Relaxed structures: SnPtSe4

One point defect at a time was put into a sheet of strained SnPtSe4: Se vacancy (next to 1 Pt and 2 Sn); Pt vacancy; Sn vacancy. The perfect cell has 36 atoms. Its lattice was held, and the atoms relaxed.

A sheet of SnPtSe4, under -2% of biaxial strain in its plane, relaxed in PBEsol:
36
Lattice="6.3611 11.0427 0 -12.7222 0 0 0 0 16.0592" pbc="T T F"
Se -7.563 1.84 6.497
Se -1.202 1.84 6.497
Se -7.563 5.521 6.497
Se -1.202 5.521 6.497
Se -1.202 9.202 6.497
Se 5.159 9.202 6.497
Se -10.469 0 6.621
Se -4.108 0 6.621
Se -10.469 3.681 6.621
Se -4.108 3.681 6.621
Se -4.108 7.362 6.621
Se 2.253 7.362 6.621
Sn -6.361 0 8.03
Sn 0 0 8.03
Pt -9.542 1.84 8.03
Pt -3.181 1.84 8.03
Sn -6.361 3.681 8.03
Sn 0 3.681 8.03
Pt -3.181 5.521 8.03
Pt 3.181 5.521 8.03
Sn -6.361 7.362 8.03
Sn 0 7.362 8.03
Pt -3.181 9.202 8.03
Pt 3.181 9.202 8.03
Se -8.614 0 9.438
Se -2.253 0 9.438
Se -8.614 3.681 9.438
Se -2.253 3.681 9.438
Se -2.253 7.362 9.438
Se 4.108 7.362 9.438
Se -11.52 1.84 9.562
Se -5.159 1.84 9.562
Se -5.159 5.521 9.562
Se 1.202 5.521 9.562
Se -5.159 9.202 9.562
Se 1.202 9.202 9.562

A neutral Se vacancy (next to 1 Pt and 2 Sn) in a sheet of SnPtSe4, under -2% of biaxial strain in its plane, 36-atom cell, relaxed in PBEsol:
35
Lattice="6.3611 11.0427 0 -12.7222 0 0 0 0 16.0592" pbc="T T F"
Se -1.207 1.84 6.517
Se -7.546 5.412 6.474
Se -1.218 5.461 6.472
Se -1.185 9.312 6.474
Se 5.143 9.263 6.472
Se -4.166 0.035 6.65
Se -10.428 0.062 6.625
Se -10.428 3.619 6.625
Se -4.166 3.646 6.65
Se 2.271 7.325 6.552
Se -4.09 7.399 6.552
Sn 0.014 7.303 7.92
Sn -6.347 7.421 7.92
Pt -9.462 1.84 7.991
Pt -3.185 1.84 8.05
Pt -9.518 5.502 7.994
Pt -3.189 5.531 7.993
Pt -3.157 9.221 7.994
Pt 3.172 9.193 7.993
Sn -12.659 0.079 8.101
Sn 0.063 3.602 8.101
Sn -6.329 3.823 8.21
Sn 0.032 10.901 8.21
Se -8.637 0.041 9.402
Se -8.637 3.64 9.402
Se -2.249 3.719 9.413
Se -2.209 7.359 9.365
Se 4.152 7.364 9.365
Se 4.112 11.005 9.413
Se -5.171 1.84 9.54
Se 1.23 5.535 9.524
Se -5.131 9.188 9.524
Se -5.129 5.635 9.59
Se 1.232 9.088 9.59
Se 0.724 1.84 9.901

A neutral Pt vacancy in a sheet of SnPtSe4, under -2% of biaxial strain in its plane, 36-atom cell, relaxed in PBEsol:
35
Lattice="6.3611 11.0427 0 -12.7222 0 0 0 0 16.0592" pbc="T T F"
Se -1.216 1.84 6.483
Se -10.47 3.882 6.459
Se -7.573 5.49 6.492
Se -1.201 5.511 6.51
Se -1.212 9.233 6.492
Se 5.16 9.213 6.51
Se -4.109 10.841 6.459
Se -7.886 1.84 6.606
Se -4.106 7.344 6.622
Se 2.255 7.38 6.622
Se -4.178 0.02 6.651
Se -4.178 3.661 6.651
Sn -12.6 0.058 7.986
Pt -3.181 1.84 8.03
Sn 0.122 3.623 7.986
Pt -9.542 5.491 8.03
Pt -3.181 5.503 8.03
Sn -6.361 7.362 8.03
Sn 0 7.362 8.03
Pt -3.181 9.233 8.03
Pt 3.181 9.221 8.03
Sn -6.483 0.058 8.073
Sn -6.483 3.623 8.073
Se -2.183 0.02 9.408
Se -2.183 3.661 9.408
Se -2.255 7.344 9.437
Se 4.106 7.38 9.437
Se -11.198 1.84 9.453
Se -5.16 5.511 9.549
Se 1.201 9.213 9.549
Se -5.146 1.84 9.576
Se -8.613 3.882 9.6
Se 1.212 5.49 9.567
Se -5.149 9.233 9.567
Se -2.252 10.841 9.6

A neutral Sn vacancy in a sheet of SnPtSe4, under -2% of biaxial strain in its plane, 36-atom cell, relaxed in PBEsol:
35
Lattice="6.3611 11.0427 0 -12.7222 0 0 0 0 16.0592" pbc="T T F"
Se -1.234 1.29 6.519
Se -7.572 1.905 6.521
Se -1.194 5.33 6.52
Se -7.556 5.713 6.52
Se -1.211 9.138 6.521
Se 5.127 9.753 6.519
Se -10.338 0 6.558
Se -4.206 0 6.573
Se -4.116 3.7 6.589
Se 2.245 7.342 6.589
Se -10.447 3.609 6.671
Se -4.086 7.434 6.671
Sn -6.361 0 8.03
Pt -3.209 1.78 7.979
Sn 0 3.382 8.03
Sn -6.361 3.767 8.03
Pt -3.181 5.521 8.03
Pt 3.181 5.521 8.03
Sn 0 7.276 8.03
Sn -6.361 7.661 8.03
Pt 3.152 9.262 7.979
Pt -9.513 1.78 8.081
Pt -3.152 9.262 8.081
Se -2.275 3.609 9.388
Se 4.086 7.434 9.388
Se -8.517 0 9.486
Se -2.384 0 9.501
Se -11.488 1.29 9.54
Se -5.15 1.905 9.539
Se -8.606 3.7 9.47
Se 1.194 5.33 9.539
Se -5.167 5.713 9.539
Se -2.245 7.342 9.47
Se 1.211 9.138 9.539
Se -5.127 9.753 9.54
